Relaxed structures from a DFT study of C on O's site in WO3 (P21/c)

They can include metastable forms and reference structures, such as a clean host or a free molecule. Learned potentials proposed many of the starting structures, and made any amorphous part.

A periodic cell (CO47W16, charge -2), relaxed in r2SCAN:
64
Lattice="0 -10.3897 0 10.5708 0 0.0118 5.0934 -5.1948 7.7434" pbc="T T T"
O 3.972 -6.836 0.038
O 9.257 -1.671 0.031
O 9.222 -6.812 0.062
W 6.492 -3.947 1.644
O 2.504 -10.558 1.704
O 7.716 -10.6 1.657
O 5.082 -10.16 1.701
O 10.298 -10.224 1.659
W 1.183 -9.102 1.657
W 6.592 -9.146 1.664
O 2.373 -5.433 1.696
O 7.653 -5.298 1.66
O 4.97 -4.953 1.673
O 10.306 -4.942 1.677
W 1.25 -3.975 1.66
W 9.214 -11.771 2.213
W 3.883 -11.728 2.199
O 2.879 -8.035 2.194
O 8.082 -8.037 2.226
O 5.507 -7.544 2.168
W 3.934 -6.594 2.206
W 9.288 -6.606 2.248
O 2.812 -2.822 2.192
O 8.067 -2.776 2.207
O 10.765 -2.378 2.203
O 5.476 -2.316 2.164
C 10.875 -7.527 2.272
O 6.509 -9.445 3.845
O 6.469 -4.209 3.843
O 11.791 -4.231 3.844
O 3.883 -11.368 3.935
O 9.172 -11.346 3.928
O 11.792 -9.488 3.853
O 3.888 -6.168 3.922
O 9.112 -6.117 3.994
O 7.584 -12.779 5.535
O 12.865 -12.785 5.55
W 6.454 -9.014 5.547
W 11.731 -9.007 5.542
O 10.181 -8.03 5.529
O 12.871 -7.595 5.527
O 4.879 -13.227 5.576
O 10.185 -13.219 5.562
O 4.896 -8.039 5.552
O 7.57 -7.598 5.555
W 6.449 -3.805 5.558
W 11.742 -3.815 5.552
W 9.13 -6.391 6.025
W 9.133 -11.617 6.074
W 14.415 -11.611 6.099
O 5.362 -10.611 6.086
O 10.642 -10.613 6.079
O 7.962 -10.213 6.064
O 13.244 -10.204 6.068
W 14.415 -6.43 6.072
O 5.352 -5.426 6.056
O 10.653 -5.394 6.077
O 7.938 -4.997 6.084
O 13.247 -5.018 6.065
O 6.389 -13.941 7.657
O 11.716 -13.934 7.687
O 6.421 -8.756 7.687
O 11.653 -8.723 7.664
O 9.077 -6.827 7.745

A periodic cell (CO47W16), relaxed in r2SCAN:
64
Lattice="0 -10.3897 0 10.5708 0 0.0118 5.0934 -5.1948 7.7434" pbc="T T T"
O 8.963 -6.826 0.042
O 1.32 -3.628 0.017
O 4.08 -6.858 0.057
O 3.787 -1.572 0.079
O 9.317 -1.609 0.075
O 4.988 -10.158 1.635
W 6.562 -9.24 1.642
O 10.745 -5.696 1.638
O 7.706 -10.616 1.672
W 11.644 -8.789 1.706
O 2.65 -5.319 1.665
O 5.159 -5.045 1.722
W 1.468 -3.97 1.731
W 6.444 -3.728 1.733
O 2.361 -10.464 1.771
O 10.27 -10.102 1.755
C 10.946 -7.023 1.75
O 7.842 -5.219 1.779
O 5.349 -2.33 2.062
W 9.304 -11.738 2.204
W 3.732 -11.512 2.171
O 2.833 -7.94 2.159
O 5.58 -7.632 2.233
W 4.073 -6.609 2.225
W 8.935 -6.573 2.238
O 8.008 -2.674 2.219
O 10.634 -2.626 2.172
O 8.049 -8.114 2.337
O 2.72 -2.748 2.253
O 11.648 -9.158 3.801
O 11.754 -4.364 3.812
O 9.26 -11.373 3.921
O 3.87 -11.311 3.912
O 6.435 -9.56 3.865
O 9.212 -6.251 3.937
O 3.948 -6.22 3.932
O 6.436 -4.091 3.85
O 7.611 -12.767 5.549
O 12.832 -12.836 5.457
O 7.557 -7.665 5.527
W 11.798 -3.917 5.53
W 6.438 -14.143 5.613
O 10.201 -13.271 5.586
O 4.84 -13.188 5.62
W 6.501 -9.126 5.563
W 11.713 -8.96 5.556
O 4.903 -8.072 5.625
O 12.856 -7.569 5.6
O 10.126 -8.04 5.71
O 13.177 -10.205 5.943
O 7.932 -5.042 5.929
O 10.648 -10.6 6.042
O 5.349 -5.41 6.043
O 13.234 -5.057 6.024
W 9.214 -11.699 6.081
W 14.345 -11.623 6.09
O 7.946 -10.276 6.065
W 14.498 -6.498 6.087
W 9.082 -6.426 6.102
O 10.598 -5.433 6.131
O 5.28 -10.623 6.18
O 6.453 -13.972 7.611
O 11.745 -13.977 7.695
O 11.71 -8.754 7.727

A periodic cell (CO47W16, atomic moments summing to 1.7 μB), relaxed in r2SCAN:
64
Lattice="0 -10.3897 0 10.5708 0 0.0118 5.0934 -5.1948 7.7434" pbc="T T T"
O 4.03 -6.859 0.045
O 9.008 -6.874 0.041
O 1.311 -3.661 0.017
O 3.841 -1.639 0.08
O 9.267 -1.598 0.074
O 5.026 -10.214 1.631
W 6.535 -9.187 1.635
O 7.949 -5.127 1.622
O 2.411 -10.472 1.731
O 7.752 -10.542 1.695
O 10.35 -10.116 1.729
W 1.217 -8.937 1.667
O 10.77 -5.718 1.698
O 2.665 -5.302 1.711
O 5.233 -5.096 1.666
W 1.419 -3.933 1.744
W 6.5 -3.758 1.669
C 10.85 -7.049 1.842
O 10.601 -2.603 2.141
O 5.324 -2.42 2.114
W 9.257 -11.703 2.208
W 3.814 -11.579 2.196
O 2.829 -7.939 2.189
O 5.514 -7.663 2.203
W 4.032 -6.541 2.225
O 7.966 -2.647 2.241
W 8.92 -6.539 2.285
O 2.669 -2.709 2.263
O 8.003 -8.06 2.36
O 11.692 -9.238 3.799
O 11.723 -4.347 3.816
O 6.479 -4.209 3.819
O 3.885 -11.317 3.923
O 9.261 -11.348 3.926
O 6.416 -9.536 3.871
O 3.975 -6.182 3.943
O 9.136 -6.161 3.985
O 7.607 -12.797 5.507
O 12.845 -12.84 5.46
W 11.707 -8.955 5.542
W 11.796 -3.919 5.538
W 6.439 -3.781 5.526
O 10.199 -13.258 5.583
O 4.88 -13.198 5.586
W 6.498 -9.134 5.569
O 4.896 -8.061 5.645
O 10.135 -8.012 5.616
O 7.547 -7.661 5.556
O 12.865 -7.575 5.558
O 7.929 -10.285 6.049
O 13.172 -10.214 5.982
O 13.216 -5.061 6.014
O 7.893 -5.035 6.046
W 9.212 -11.701 6.075
W 14.337 -11.627 6.101
O 10.63 -10.583 6.068
W 14.496 -6.502 6.089
W 9.069 -6.424 6.118
O 5.336 -5.386 6.081
O 10.578 -5.421 6.138
O 5.274 -10.626 6.178
O 11.732 -13.961 7.677
O 6.448 -13.925 7.66
O 11.686 -8.681 7.678

A periodic cell (CO47W16, charge +2), relaxed in r2SCAN:
64
Lattice="0 -10.3897 0 10.5708 0 0.0118 5.0934 -5.1948 7.7434" pbc="T T T"
O 1.33 -3.738 0.025
O 3.972 -6.72 0.11
O 9.344 -6.715 0.086
O 4.014 -1.565 0.073
O 9.341 -1.532 0.063
O 2.398 -10.692 1.72
O 7.656 -10.628 1.667
W 1.291 -9.218 1.678
W 6.52 -9.177 1.691
O 4.901 -4.946 1.73
W 6.414 -3.93 1.692
O 5.016 -10.151 1.783
O 10.265 -10.048 1.796
O 7.605 -5.4 1.766
O 10.082 -4.729 1.791
W 11.616 -3.801 1.774
O 1.619 -6.086 1.861
C 11.315 -6.98 1.956
O 3.043 -8.212 2.114
O 8.215 -8.064 2.084
O 2.863 -2.969 2.139
O 8.126 -2.809 2.116
O 5.522 -2.326 2.148
O 10.821 -2.226 2.122
W 3.865 -11.836 2.192
W 9.099 -11.699 2.188
W 4.038 -6.722 2.181
W 9.069 -6.478 2.152
O 5.639 -7.511 2.278
O 6.583 -9.37 3.83
O 11.793 -9.244 3.792
O 11.805 -4.186 3.814
O 6.507 -4.143 3.807
O 3.834 -11.47 3.907
O 9.125 -11.405 3.911
O 9.25 -6.298 3.889
O 3.793 -6.236 3.855
W 6.469 -8.991 5.547
W 6.473 -3.799 5.533
O 4.909 -13.223 5.611
O 10.185 -13.227 5.603
O 7.596 -12.775 5.613
O 12.87 -12.796 5.632
W 11.752 -8.988 5.551
O 4.918 -8.027 5.585
O 10.188 -8.046 5.636
O 7.591 -7.583 5.631
W 11.741 -3.802 5.556
O 12.871 -7.587 5.653
O 5.385 -10.618 5.972
O 10.671 -10.633 5.988
O 7.998 -10.203 6.034
O 13.259 -10.215 6.009
O 5.383 -5.414 5.962
O 10.678 -5.423 6.029
O 7.991 -5.014 5.992
O 13.262 -5.003 6.045
W 9.143 -11.593 6.091
W 14.447 -11.6 6.077
W 9.161 -6.411 6.09
W 14.435 -6.392 6.081
O 6.408 -14.022 7.707
O 11.635 -13.99 7.722
O 11.642 -8.848 7.711

A periodic cell (CO47W16, charge +4), relaxed in r2SCAN:
64
Lattice="0 -10.3897 0 10.5708 0 0.0118 5.0934 -5.1948 7.7434" pbc="T T T"
O 4.057 -6.777 0.118
O 4.048 -1.679 0.065
O 9.348 -1.556 0.109
O 0.664 -8.191 0.483
C 10.231 -7.477 0.763
O 2.378 -10.619 1.478
O 7.654 -5.413 1.511
O 7.713 -10.597 1.743
O 5.001 -10.187 1.663
W 6.553 -9.213 1.692
O 2.462 -5.35 1.726
W 1.252 -4.008 1.691
W 6.553 -3.927 1.701
O 10.325 -5.086 1.757
O 5.052 -4.957 1.813
O 10.305 -10.115 1.917
W 4 -1.453 1.987
W 1.377 -9.332 2.071
O 8.09 -2.84 2.114
O 8.058 -7.969 2.243
O 2.647 -7.933 2.17
O 5.419 -7.617 2.216
W 3.97 -6.548 2.242
W 9.013 -6.447 2.225
O 2.814 -2.777 2.155
O 10.76 -2.401 2.21
W 9.24 -11.784 2.253
O 5.504 -2.369 2.304
O 3.752 -11.228 3.796
O 6.529 -9.409 3.848
O 6.689 -4.284 3.778
O 11.921 -9.459 3.901
O 11.821 -4.217 3.854
O 9.122 -11.489 3.969
O 3.889 -6.223 3.959
O 9.198 -6.183 3.954
O 4.931 -13.185 5.32
W 6.407 -3.796 5.431
O 10.213 -7.999 5.539
O 12.913 -12.784 5.561
W 3.816 -11.477 5.62
W 6.626 -9.083 5.566
O 7.637 -7.581 5.572
W 11.89 -3.891 5.575
O 10.24 -13.233 5.668
W 11.687 -8.944 5.743
O 4.987 -7.979 5.661
O 12.901 -7.624 5.676
O 7.569 -12.845 5.764
O 5.347 -10.614 5.943
O 7.979 -10.249 6.038
O 10.62 -5.403 6.048
O 13.255 -5.055 6.045
W 9.231 -11.75 6.128
O 10.653 -10.587 6.059
W 14.554 -6.503 6.13
W 9.088 -6.321 6.058
O 5.383 -5.294 6.117
O 13.261 -10.208 6.166
O 7.93 -4.986 6.2
O 11.742 -14 7.737
O 14.516 -12.149 7.67
O 6.396 -8.841 7.724
O 11.578 -8.699 7.721

A periodic cell (CO47W16, charge -1, atomic moments summing to 0.6 μB), relaxed in r2SCAN:
64
Lattice="0 -10.3897 0 10.5708 0 0.0118 5.0934 -5.1948 7.7434" pbc="T T T"
O 3.967 -6.817 0.032
O 9.259 -1.66 0.033
O 9.267 -6.817 0.078
O 3.981 -1.628 0.059
O 10.316 -10.231 1.632
W 1.228 -9.171 1.631
O 7.641 -5.327 1.593
W 6.486 -3.951 1.626
O 2.486 -10.591 1.747
O 7.723 -10.58 1.679
O 5.062 -10.168 1.725
W 6.571 -9.149 1.671
O 2.354 -5.435 1.704
O 4.964 -4.942 1.669
O 10.278 -4.903 1.686
W 1.242 -3.968 1.664
W 3.912 -11.758 2.241
W 9.21 -11.782 2.204
O 2.869 -8.044 2.182
O 8.031 -7.986 2.228
O 5.486 -7.539 2.151
C 10.826 -7.533 2.207
W 3.917 -6.593 2.201
W 9.199 -6.537 2.24
O 2.829 -2.83 2.216
O 8.077 -2.798 2.185
O 10.777 -2.359 2.2
O 5.5 -2.326 2.185
O 6.504 -9.423 3.845
O 11.767 -9.418 3.826
O 6.484 -4.233 3.815
O 9.169 -11.36 3.917
O 3.884 -6.174 3.918
O 11.789 -4.222 3.85
O 3.896 -11.377 3.964
O 9.176 -6.144 3.964
O 7.593 -12.796 5.519
W 6.463 -9.003 5.549
W 11.731 -8.998 5.538
O 12.874 -7.601 5.533
W 6.456 -3.811 5.523
O 4.906 -13.218 5.579
O 10.19 -13.22 5.57
O 12.88 -12.794 5.575
O 4.903 -8.029 5.562
O 10.178 -8.015 5.556
O 7.588 -7.589 5.559
W 11.748 -3.812 5.559
O 7.956 -10.218 6.046
W 9.138 -11.614 6.065
W 14.423 -11.603 6.11
O 5.359 -10.598 6.087
O 10.642 -10.606 6.054
O 13.234 -10.214 6.07
W 9.137 -6.41 6.096
W 14.425 -6.423 6.074
O 5.359 -5.413 6.056
O 10.645 -5.406 6.086
O 7.951 -5.016 6.065
O 13.241 -5.029 6.062
O 6.412 -13.951 7.665
O 11.698 -13.958 7.692
O 6.433 -8.754 7.693
O 11.64 -8.714 7.657

A periodic cell (CO47W16, charge +1, atomic moments summing to 0.7 μB), relaxed in r2SCAN:
64
Lattice="0 -10.3897 0 10.5708 0 0.0118 5.0934 -5.1948 7.7434" pbc="T T T"
O 1.339 -3.639 0.027
O 4.077 -6.845 0.052
O 8.991 -6.812 0.066
O 3.789 -1.553 0.082
O 9.312 -1.603 0.069
O 4.986 -10.121 1.628
W 6.58 -9.224 1.634
O 7.705 -10.614 1.672
O 10.292 -10.125 1.746
W 1.117 -8.883 1.695
O 10.758 -5.726 1.668
O 2.648 -5.321 1.68
O 7.806 -5.206 1.749
O 5.134 -5.013 1.695
W 1.508 -3.934 1.743
W 6.433 -3.738 1.683
O 2.382 -10.446 1.803
C 10.927 -7.022 1.786
O 5.374 -2.29 2.054
W 9.287 -11.768 2.197
W 3.795 -11.497 2.183
O 2.853 -7.955 2.164
O 5.598 -7.6 2.203
W 4.071 -6.614 2.219
W 8.905 -6.559 2.238
O 8.007 -2.694 2.195
O 10.647 -2.62 2.167
O 8.057 -8.117 2.349
O 2.757 -2.73 2.252
O 11.64 -9.16 3.788
O 11.751 -4.351 3.802
O 6.418 -4.097 3.81
O 9.242 -11.395 3.91
O 3.907 -11.31 3.919
O 6.43 -9.54 3.854
O 3.969 -6.221 3.928
O 9.199 -6.228 3.929
O 12.852 -12.835 5.457
O 7.559 -7.654 5.531
W 11.814 -3.917 5.525
W 6.418 -3.762 5.54
O 10.21 -13.261 5.586
O 4.856 -13.186 5.64
O 7.592 -12.783 5.564
W 6.518 -9.127 5.553
W 11.695 -8.943 5.55
O 4.91 -8.065 5.635
O 12.86 -7.574 5.585
O 10.125 -8.012 5.688
O 7.905 -5.022 5.948
O 10.633 -10.586 6.023
O 7.937 -10.282 6.041
O 13.165 -10.207 5.951
O 5.349 -5.392 6.045
O 13.23 -5.063 6.003
W 9.221 -11.709 6.074
W 14.336 -11.602 6.105
W 14.509 -6.508 6.081
W 9.069 -6.403 6.109
O 10.584 -5.413 6.128
O 5.272 -10.612 6.178
O 6.422 -13.977 7.674
O 11.767 -13.972 7.687
O 11.69 -8.735 7.688

A periodic cell (CO47W16, charge +3, atomic moments summing to 1 μB), relaxed in r2SCAN:
64
Lattice="0 -10.3897 0 10.5708 0 0.0118 5.0934 -5.1948 7.7434" pbc="T T T"
O 4.036 -1.712 0.045
O 4.023 -6.786 0.113
O 9.314 -1.553 0.101
O 0.677 -8.202 0.467
C 10.247 -7.49 0.761
O 2.395 -10.619 1.468
O 7.7 -5.408 1.511
O 5.035 -10.243 1.662
W 6.562 -9.118 1.701
O 2.457 -5.352 1.749
W 1.264 -3.924 1.695
W 6.609 -3.908 1.696
O 7.711 -10.576 1.765
O 10.346 -5.079 1.768
O 5.089 -4.996 1.82
O 10.317 -10.106 1.907
W 4.033 -1.424 1.975
W 1.411 -9.317 2.067
O 8.079 -2.817 2.137
O 2.641 -7.954 2.188
O 8.037 -7.947 2.233
O 5.367 -7.665 2.198
W 3.958 -6.455 2.238
W 9.068 -6.42 2.218
O 2.798 -2.763 2.156
O 10.713 -2.416 2.178
W 9.207 -11.707 2.255
O 5.486 -2.412 2.297
O 3.764 -11.246 3.807
O 6.694 -4.308 3.783
O 11.903 -9.484 3.907
O 6.511 -9.419 3.858
O 11.81 -4.209 3.863
O 9.129 -11.463 3.982
O 3.893 -6.209 3.973
O 9.217 -6.193 3.962
O 4.929 -13.206 5.317
W 6.411 -3.816 5.431
O 10.208 -8.017 5.539
O 12.909 -12.79 5.572
W 3.823 -11.495 5.622
W 6.604 -9.078 5.571
O 7.628 -7.586 5.554
W 11.866 -3.885 5.581
O 10.227 -13.239 5.664
O 7.563 -12.853 5.746
W 11.69 -8.961 5.733
O 4.974 -7.992 5.666
O 12.895 -7.63 5.659
O 5.354 -10.631 5.959
O 7.976 -10.25 6.044
O 13.247 -5.057 6.048
W 9.213 -11.74 6.128
O 10.653 -10.601 6.079
W 14.533 -6.498 6.124
W 9.09 -6.339 6.051
O 10.62 -5.412 6.065
O 5.38 -5.308 6.128
O 13.267 -10.218 6.154
O 7.929 -4.999 6.199
O 11.728 -13.984 7.73
O 14.524 -12.169 7.664
O 6.409 -8.833 7.714
O 11.604 -8.71 7.707

A periodic cell (CO47W16, charge +6), relaxed in r2SCAN:
64
Lattice="0 -10.3897 0 10.5708 0 0.0118 5.0934 -5.1948 7.7434" pbc="T T T"
O 6.636 -8.869 0.008
O 1.155 -3.824 0.019
O 4.113 -6.789 0.106
O 4.123 -1.589 0.082
O 9.365 -1.594 0.111
O 0.705 -8.296 0.395
O 2.394 -10.553 1.471
O 7.59 -5.372 1.521
W 6.619 -9.226 1.723
O 2.574 -5.329 1.717
W 1.273 -4.115 1.731
W 6.438 -3.796 1.677
O 7.732 -10.634 1.761
O 5.04 -10.162 1.798
O 5.064 -4.954 1.818
O 10.35 -10.199 1.919
O 10.492 -5.463 1.931
W 1.339 -9.285 2.036
W 3.923 -1.38 2.014
O 8.341 -8.033 2.11
O 2.662 -7.918 2.131
O 8.04 -2.866 2.127
O 2.768 -2.738 2.065
O 5.535 -7.582 2.224
O 10.702 -2.558 2.22
W 9.252 -11.845 2.255
W 4.031 -6.594 2.25
W 8.88 -6.335 2.268
O 5.448 -2.319 2.331
O 3.626 -11.259 3.83
O 6.543 -4.195 3.831
O 11.895 -9.38 3.876
O 6.67 -9.308 3.867
O 11.916 -4.193 3.883
O 9.161 -11.51 3.963
O 3.902 -6.265 3.959
O 8.803 -6.065 3.999
O 10.114 -7.958 5.424
W 6.607 -3.922 5.532
W 6.635 -9.132 5.605
W 11.927 -3.928 5.614
O 10.272 -13.225 5.674
O 7.59 -12.827 5.705
O 12.951 -12.759 5.657
W 14.237 -11.361 5.671
W 11.623 -8.877 5.694
O 4.946 -8.025 5.655
O 12.825 -7.563 5.672
O 5.297 -10.622 5.827
O 7.561 -7.562 5.814
O 10.589 -5.411 5.946
O 10.676 -10.546 6.041
O 4.982 -13.184 6.113
W 9.29 -11.753 6.12
O 7.979 -10.262 6.06
W 14.578 -6.557 6.128
W 9.102 -6.394 6.071
O 5.387 -5.332 6.085
O 13.266 -5.051 6.068
O 13.233 -10.051 6.227
O 7.955 -4.936 6.267
C 4.93 -12.936 7.401
O 14.592 -12.106 7.736
O 11.476 -8.626 7.693

A periodic cell (CO47W16, charge +5, atomic moments summing to 1 μB), relaxed in r2SCAN:
64
Lattice="0 -10.3897 0 10.5708 0 0.0118 5.0934 -5.1948 7.7434" pbc="T T T"
O 9.496 -6.919 0.036
O 1.166 -3.799 0.01
O 4.087 -1.568 0.026
O 4.089 -6.789 0.111
O 9.357 -1.581 0.116
O 0.714 -8.284 0.428
O 2.358 -10.545 1.527
O 7.593 -5.408 1.497
W 6.609 -9.234 1.721
O 2.566 -5.327 1.714
W 1.278 -4.096 1.725
O 7.7 -10.662 1.763
O 5.017 -10.141 1.797
O 5.065 -4.958 1.845
W 6.431 -3.781 1.761
O 10.311 -10.173 1.924
O 10.48 -5.413 1.915
W 3.894 -1.363 1.88
O 2.77 -2.743 2.035
W 11.88 -9.274 2.125
O 8.302 -8.059 2.097
O 2.649 -7.906 2.166
O 5.517 -7.59 2.224
W 8.887 -6.36 2.196
O 8.082 -2.895 2.157
O 10.724 -2.522 2.214
O 5.472 -2.293 2.231
W 9.252 -11.84 2.257
W 4.019 -6.594 2.256
O 3.688 -11.321 3.824
O 6.566 -4.208 3.84
O 11.873 -9.38 3.915
O 6.649 -9.321 3.865
O 8.824 -6.103 3.948
O 11.918 -4.168 3.874
O 9.157 -11.504 3.967
O 3.906 -6.247 3.967
O 10.11 -8.004 5.514
W 3.721 -11.392 5.603
W 6.622 -9.122 5.603
W 6.641 -3.923 5.553
W 11.921 -3.902 5.609
O 10.259 -13.228 5.674
O 7.561 -12.782 5.704
O 12.957 -12.767 5.675
O 4.933 -8.023 5.657
O 12.837 -7.56 5.689
W 11.678 -8.902 5.818
O 7.525 -7.537 5.767
O 5.337 -10.634 5.862
W 9.141 -6.446 5.948
O 10.586 -5.409 5.894
W 9.276 -11.741 6.125
O 10.685 -10.582 6.062
O 8.004 -10.221 6.057
W 14.576 -6.536 6.131
O 5.373 -5.317 6.098
O 13.249 -5.052 6.067
O 4.978 -13.184 6.15
O 13.271 -10.079 6.163
O 7.956 -4.917 6.239
C 4.935 -12.934 7.437
O 11.712 -14.077 7.747
O 11.528 -8.659 7.724

A periodic cell (CO47W16, charge -2), relaxed in r2SCAN:
64
Lattice="0 -10.3897 0 10.5708 0 0.0118 5.0934 -5.1948 7.7434" pbc="T T T"
O 3.978 -6.818 0.045
O 9.255 -6.836 0.055
O 6.603 -3.506 0.104
O 9.265 -1.66 0.073
O 4.006 -1.635 0.073
O 2.408 -10.633 1.603
O 10.243 -10.18 1.597
O 7.675 -10.6 1.684
O 5.013 -10.167 1.682
W 1.227 -9.246 1.715
W 6.534 -9.179 1.667
O 2.406 -5.384 1.669
O 7.706 -5.394 1.726
O 5.002 -4.98 1.709
O 10.299 -4.965 1.681
W 1.248 -3.984 1.657
W 6.526 -3.991 1.778
O 2.82 -8.004 2.096
O 10.766 -7.542 2.11
W 3.917 -11.782 2.19
W 9.223 -11.783 2.205
O 8.089 -8.022 2.199
O 5.497 -7.566 2.181
W 3.931 -6.602 2.18
W 9.213 -6.597 2.192
O 2.798 -2.819 2.193
O 10.777 -2.368 2.201
O 8.097 -2.796 2.278
O 5.469 -2.361 2.276
O 6.5 -9.421 3.821
C 11.808 -9.363 3.759
O 11.797 -4.233 3.831
O 3.823 -11.312 3.89
O 9.192 -11.307 3.902
O 3.852 -6.188 3.893
O 9.194 -6.169 3.907
O 6.508 -4.24 3.891
O 4.897 -13.196 5.539
O 7.61 -12.782 5.523
O 12.864 -12.763 5.54
W 6.451 -8.99 5.532
W 11.736 -9.046 5.53
O 7.568 -7.578 5.546
W 11.753 -3.8 5.541
O 10.2 -13.212 5.559
O 4.9 -8.026 5.561
O 10.133 -8.005 5.616
O 12.87 -7.514 5.621
W 6.454 -3.819 5.648
O 5.319 -5.423 6.026
W 9.116 -11.607 6.067
W 14.433 -11.604 6.081
O 5.378 -10.603 6.052
O 10.63 -10.621 6.063
O 7.958 -10.19 6.055
O 13.279 -10.208 6.09
W 9.182 -6.449 6.078
W 14.346 -6.441 6.091
O 10.661 -5.395 6.066
O 7.966 -5.043 6.065
O 13.259 -4.955 6.091
O 6.419 -13.932 7.634
O 11.692 -13.944 7.702
O 6.404 -8.749 7.693

A periodic cell (CO47W16), relaxed in r2SCAN:
64
Lattice="0 -10.3897 0 10.5708 0 0.0118 5.0934 -5.1948 7.7434" pbc="T T T"
O 3.863 -6.879 0.105
O 9.212 -6.781 0.051
O 3.894 -1.556 0.069
O 9.252 -1.525 0.091
O 4.997 -4.945 1.547
W 6.549 -3.98 1.61
O 7.902 -10.47 1.747
O 5.134 -10.188 1.675
W 6.565 -9.075 1.687
W 1.49 -8.987 1.676
O 2.408 -5.36 1.743
O 7.694 -5.391 1.729
O 10.299 -4.912 1.662
W 1.242 -3.891 1.666
O 2.496 -10.51 1.76
O 10.847 -7.484 2.041
O 5.517 -7.516 2.128
O 5.537 -2.366 2.061
O 10.793 -2.257 2.107
W 3.977 -11.772 2.158
W 9.13 -11.816 2.249
O 8.13 -7.961 2.21
W 9.262 -6.534 2.165
W 3.972 -6.434 2.171
O 8.117 -2.864 2.177
O 2.817 -2.789 2.18
O 2.891 -7.969 2.288
O 10.631 -9.971 2.651
O 6.413 -4.218 3.742
C 11.225 -9.608 3.773
O 6.491 -9.41 3.807
O 11.706 -4.175 3.803
O 4.003 -11.428 3.88
O 9.269 -6.192 3.89
O 3.95 -6.086 3.878
O 9.068 -11.521 3.978
O 12.864 -12.814 5.518
W 11.681 -9.129 5.493
W 6.449 -8.998 5.521
O 7.577 -7.6 5.507
O 12.906 -7.633 5.465
W 6.415 -3.924 5.483
W 11.714 -3.802 5.526
O 4.874 -13.263 5.609
O 10.156 -13.237 5.645
O 7.517 -12.852 5.594
O 4.897 -8.039 5.589
O 10.143 -7.996 5.725
O 13.231 -10.294 5.888
O 7.912 -5.049 5.946
O 5.298 -5.45 5.984
O 13.194 -5.038 6.013
W 9.042 -11.667 6.126
W 14.447 -11.643 6.056
O 5.357 -10.606 6.062
O 7.913 -10.235 6.058
W 9.164 -6.457 6.069
W 14.31 -6.478 6.07
O 10.626 -5.386 6.084
O 10.545 -10.651 6.159
O 6.362 -14.077 7.69
O 11.757 -13.95 7.712
O 6.449 -8.753 7.693
O 11.79 -8.802 7.651

A periodic cell (CO47W16, atomic moments summing to 1.8 μB), relaxed in r2SCAN:
64
Lattice="0 -10.3897 0 10.5708 0 0.0118 5.0934 -5.1948 7.7434" pbc="T T T"
O 9.191 -6.765 0.025
O 3.915 -1.577 0.035
O 3.855 -6.885 0.108
O 9.254 -1.522 0.089
O 5.027 -4.971 1.553
W 6.553 -3.958 1.606
O 2.468 -10.513 1.748
O 7.881 -10.503 1.749
O 5.138 -10.215 1.677
W 6.588 -9.056 1.685
W 1.497 -8.952 1.656
O 2.413 -5.362 1.741
O 7.696 -5.394 1.723
O 10.325 -4.94 1.675
W 1.281 -3.884 1.662
O 10.797 -7.532 2.031
O 5.479 -7.566 2.133
O 5.491 -2.409 2.068
O 10.751 -2.291 2.105
W 3.981 -11.724 2.16
O 8.112 -7.959 2.209
W 9.248 -6.495 2.173
W 3.983 -6.417 2.189
O 8.093 -2.864 2.194
O 2.799 -2.767 2.171
W 9.121 -11.816 2.272
O 2.866 -7.957 2.295
O 10.623 -10.009 2.675
C 11.238 -9.622 3.752
O 6.496 -9.418 3.821
O 6.42 -4.23 3.753
O 11.714 -4.174 3.814
O 3.999 -11.408 3.886
O 9.267 -6.182 3.902
O 3.963 -6.087 3.902
O 9.068 -11.526 4.002
O 12.855 -12.8 5.515
W 11.697 -9.109 5.538
W 6.455 -8.996 5.529
O 7.594 -7.603 5.505
O 12.903 -7.626 5.477
W 6.416 -3.908 5.483
W 11.717 -3.8 5.533
O 4.861 -13.257 5.59
O 7.516 -12.849 5.581
O 4.905 -8.032 5.593
O 10.168 -8.024 5.644
O 10.15 -13.252 5.657
O 13.206 -10.277 5.847
O 7.934 -5.042 5.942
W 14.449 -11.654 6.042
O 5.317 -5.436 6.01
O 13.208 -5.029 6.016
W 9.052 -11.665 6.138
O 5.338 -10.601 6.068
O 7.91 -10.244 6.066
W 14.33 -6.462 6.076
W 9.154 -6.434 6.054
O 10.641 -5.41 6.084
O 10.554 -10.653 6.179
O 11.788 -8.793 7.634
O 6.407 -14.03 7.665
O 11.763 -13.955 7.704
O 6.453 -8.753 7.682

A periodic cell (CO47W16, charge +2), relaxed in r2SCAN:
64
Lattice="0 -10.3897 0 10.5708 0 0.0118 5.0934 -5.1948 7.7434" pbc="T T T"
O 9.32 -6.723 0.044
O 9.324 -1.582 0.031
O 6.519 -3.603 0.073
O 4.106 -1.563 0.078
O 2.419 -10.721 1.489
W 1.309 -9.349 1.56
O 7.709 -10.685 1.691
O 10.347 -10.236 1.7
W 6.611 -9.25 1.655
O 2.466 -5.473 1.678
O 7.591 -5.468 1.706
W 1.317 -4.085 1.675
O 5.037 -10.175 1.764
O 10.376 -5.171 1.825
O 4.98 -4.963 1.818
O 2.856 -8.135 1.999
O 8.224 -8.087 2.069
O 5.559 -7.572 2.093
W 3.97 -6.712 2.145
W 6.408 -3.937 2.062
O 2.861 -2.86 2.088
O 8.139 -2.94 2.129
O 10.8 -2.46 2.124
W 9.238 -1.521 2.143
W 3.92 -11.777 2.173
W 8.992 -6.449 2.21
O 5.534 -2.323 2.292
O 10.853 -7.776 2.818
C 11.451 -8.642 3.514
O 9.187 -11.451 3.843
O 6.589 -9.313 3.8
O 11.869 -4.18 3.807
O 3.737 -11.345 3.857
O 3.864 -6.353 3.869
O 8.929 -6.163 3.938
O 6.562 -4.221 3.871
O 4.857 -13.155 5.443
W 6.488 -9.017 5.53
W 11.781 -3.828 5.531
O 10.212 -13.215 5.553
O 12.862 -12.762 5.623
O 7.596 -12.739 5.555
O 4.903 -8.032 5.575
O 10.096 -7.998 5.677
O 7.537 -7.546 5.705
O 12.815 -7.542 5.682
W 6.385 -14.042 5.753
O 5.351 -10.603 5.915
O 10.712 -10.576 5.852
O 10.616 -5.401 5.93
W 9.205 -11.602 5.994
O 8.002 -10.201 5.964
O 13.228 -10.125 6
W 11.639 -8.854 5.996
W 14.478 -6.424 6.039
O 5.375 -5.362 6.025
O 13.275 -5.024 5.973
W 14.358 -11.525 6.069
W 9.06 -6.317 6.117
O 7.934 -4.92 6.197
O 6.247 -13.711 7.633
O 11.704 -14.088 7.676
O 9.185 -11.916 7.727
O 6.361 -8.936 7.701
